Computed properties of SrCaSn2Te2S2 (P2/m)

SrCaSn2Te2S2 was built from SrCaSn2Te4 (P2/m) by replacing 50% of the Te by S in an ordered pattern.

Method
The geometry is from r2SCAN (our DFT code, 500 eV cutoff) under symmetry constraints. Values from the hybrid HSE06 (our DFT code) and PBEsol (our DFT code) follow a separate relaxation.

Computing times, on virtual CPUs of a shared Intel Xeon server
Method | k-points | One run
r2SCAN (our DFT code) | 4×6×4 | 1.9 min on 2 CPUs
PBEsol (our DFT code) | 4×6×4 | 2.1 min on 1 CPU
r2SCAN+SOC (our DFT code) | 4×6×4 | 3 min on 2 CPUs
DD-PBE0 (VASP) | 2×4×2 | not given
HSE06 (our DFT code) | 2×4×2 | 2.2 min on 1 CPU
One run is the wall time to compute the 8-atom cell from scratch, at fixed geometry with those k-points, plus any analysis of its bands, orbitals and charges, which differs between methods. One run of DD-PBE0 (VASP) leaves out the run for its permittivity. Semilocal runs correct the energies, forces and stresses of HSE06 (our DFT code) for a coarse k-mesh, and a single run's time leaves them out.

A machine-learned potential finds that this structure, once disturbed, distorts and gains at least 49 meV per atom. Spin-orbit coupling is left out of the properties listed below, though the crystal holds Te. The formation energy's elemental references include the S8 molecule. The HSE06 k-mesh is coarse, which can put its gap about 0.05 eV off.

Structure
The crystal is monoclinic (P2/m). Its primitive cell in POSCAR format:
SrCaSn2Te2S2
1.0
7.5871 0 0.0499
0 4.4064 0
-2.477 0 7.2207
Ca Sr Sn S Te
1 1 2 2 2
Direct
0.5 0.5 0
0 0 0
0 0.5 0.5
0.5 0 0.5
0.2581 0 0.7558
0.7419 0 0.2442
0.2592 0.5 0.2559
0.7408 0.5 0.7441

Properties
Band gap (eV): r2SCAN gives 1.20, HSE06 gives 1.45, PBEsol gives 0.83
Formation energy (eV/atom): r2SCAN gives −1.116, HSE06 gives −1.047, PBEsol gives −1.003
Volume per atom (Å³): r2SCAN gives 30.24, HSE06 gives 30.14, PBEsol gives 29.12
Harmonic-mean electron mass (m_e): r2SCAN gives 0.292, HSE06 gives 0.275
Harmonic-mean hole mass (m_e): r2SCAN gives 0.30, HSE06 gives 0.31

In r2SCAN the gap is direct; the valence edge is mainly Te p, Sn s and S p; the conduction edge is mainly Sn p. VdW-DF2 in the program VASP disagrees on the volume per atom, giving 33.01 Å³.

Stability
At 0 K, r2SCAN finds it unstable, with imaginary vibration at the zone centre (down to 87i cm⁻¹).